Relaxed structures: Mg3Au

In Mg3Au, one Au atom in 8 was replaced by Cu, Ga or Hg. All runs used one cell of 32 atoms, in which the atoms and the lattice relaxed.

Cu substituting for Au in Mg3Au (P63/mmc), 1 in 8, relaxed in PBE (VASP):
{"group": "P-6m2", "cell": {"a": 9.392, "c": 8.518}, "sites": [["Au", "1b", 0, 0, 0.5], ["Au", "3j", 0.1661, 0.3322, 0], ["Au", "3k", 0.0004, 0.5002, 0.5], ["Cu", "1e", "2/3", "1/3", 0], ["Mg", "1c", "1/3", "2/3", 0], ["Mg", "1d", "1/3", "2/3", 0.5], ["Mg", "2g", 0, 0, 0.1721], ["Mg", "2i", "2/3", "1/3", 0.3224], ["Mg", "3j", 0.3392, 0.1696, 0], ["Mg", "3k", 0.3343, 0.1672, 0.5], ["Mg", "6n", 0.0002, 0.5001, 0.1733], ["Mg", "6n", 0.1664, 0.3328, 0.3268]]}

Ga substituting for Au in Mg3Au (P63/mmc), 1 in 8, relaxed in PBE (VASP):
{"group": "P-6m2", "cell": {"a": 9.428, "c": 8.527}, "sites": [["Au", "1b", 0, 0, 0.5], ["Au", "3j", 0.1675, 0.335, 0], ["Au", "3k", 0.5007, 0.0013, 0.5], ["Ga", "1e", "2/3", "1/3", 0], ["Mg", "1c", "1/3", "2/3", 0], ["Mg", "1d", "1/3", "2/3", 0.5], ["Mg", "2g", 0, 0, 0.1732], ["Mg", "2i", "2/3", "1/3", 0.3292], ["Mg", "3j", 0.3286, 0.1643, 0], ["Mg", "3k", 0.3333, 0.1667, 0.5], ["Mg", "6n", 0.0056, 0.5028, 0.174], ["Mg", "6n", 0.1653, 0.3307, 0.3269]]}

Hg substituting for Au in Mg3Au (P63/mmc), 1 in 8, relaxed in PBE (VASP):
{"group": "P-6m2", "cell": {"a": 9.44, "c": 8.561}, "sites": [["Au", "1b", 0, 0, 0.5], ["Au", "3j", 0.1676, 0.3353, 0], ["Au", "3k", 0.5003, 0.0006, 0.5], ["Hg", "1e", "2/3", "1/3", 0], ["Mg", "1c", "1/3", "2/3", 0], ["Mg", "1d", "1/3", "2/3", 0.5], ["Mg", "2g", 0, 0, 0.1746], ["Mg", "2i", "2/3", "1/3", 0.3308], ["Mg", "3j", 0.3262, 0.1631, 0], ["Mg", "3k", 0.3331, 0.1665, 0.5], ["Mg", "6n", 0.0056, 0.5028, 0.1749], ["Mg", "6n", 0.1658, 0.3317, 0.3269]]}
